Computed properties of Sr4Li4CuAg3O8 (Pm)

This crystal was derived from SrCu2O2 (I41/amd) by making a 2 + 2 superlattice of Cu and Li (001) planes, then replacing 75% of the Cu by Ag in an ordered pattern.

Structure relaxed by HSE06 in the program VASP. Relaxed separately: r2SCAN (VASP).

Computing times, on virtual CPUs of a shared AMD EPYC server
Method | k-points | One run
HSE06 (VASP) | 3×3×2 | 15 min on 16 CPUs
r2SCAN (VASP) | 4×4×2 | 4 min on 6 CPUs
DD-r2SCANH (VASP) | 2×2×1 | 5.1 min on 4 CPUs
G0W0@r2SCAN (VASP) | 2×2×1 | 12 min on 16 CPUs
evGW0@PBEsol (VASP) | 2×2×1 | 14 min on 16 CPUs
One run is the wall time to compute the 20-atom cell from scratch, at fixed geometry with those k-points, plus any analysis of its bands, orbitals and charges, which differs between methods. One run of DD-r2SCANH (VASP) leaves out the run for its permittivity. Semilocal runs correct the energies, forces and stresses of HSE06 (VASP) for a coarse k-mesh, and a single run's time leaves them out.

A machine-learned potential finds that this structure, once disturbed, distorts and gains at least 14 meV per atom. The HSE06 k-mesh is coarse, which can put its gap about 0.1 eV off.

Monoclinic, Pm (No. 6), with a = 5.382 Å, b = 5.511 Å, c = 10.188 Å, β = 90.2°
O 1b (0.509, 1/2, 0.2574), 1a (0.989, 0, 0.7217), 1b (0.001, 1/2, 0.0245), 1a (0.509, 0, 0.4931), 1b (0.063, 1/2, 0.4853), 1a (0.501, 0, 0.0022), 1a (0.007, 0, 0.2449), 1b (0.484, 1/2, 0.7669)
Li 1a (0.245, 0, 0.1189), 2c (0.469, 0.261, 0.3834), 1a (0.755, 0, 0.1219)
Ag 1b (0.774, 1/2, 0.6271), 2c (0.996, 0.250, 0.8730)
Cu 1b (0.272, 1/2, 0.6269)
Sr 1b (0.982, 1/2, 0.2544), 1a (0.493, 0, 0.7441), 1b (0.494, 1/2, 0.0132), 1a (0.991, 0, 0.4847)

At 0 K, the machine-learned potential SevenNet-0 finds it unstable, with imaginary vibration at the zone centre (down to 49i cm⁻¹).

Property | Method and value
Band gap (eV) | HSE06 gives 3.10, r2SCAN gives 2.05
Formation energy (eV/atom) | HSE06 gives −1.649, r2SCAN gives −1.789
Volume per atom (Å³) | HSE06 gives 15.11, r2SCAN gives 14.95
Harmonic-mean electron mass (m_e) | r2SCAN gives 0.894

In HSE06 the gap is nearly direct in this ordered cell; the valence edge is mainly Cu d, O p and Ag d. The self-consistent evGW0@PBEsol in the program VASP gives a band gap of 3.08 eV.